Relaxed structures: MgFe2O4

The atoms and the lattice relaxed at zero pressure.

MgFe2O4 (Fd-3m), spin-polarized, relaxed in PBE+U (VASP):
{"group": "Fd-3m", "origin": 2, "cell": {"a": 8.537}, "sites": [["Fe", "16c", 0, 0, 0], ["Mg", "8b", 0.125, 0.125, 0.625], ["O", "32e", 0.01, 0.01, 0.24]]}
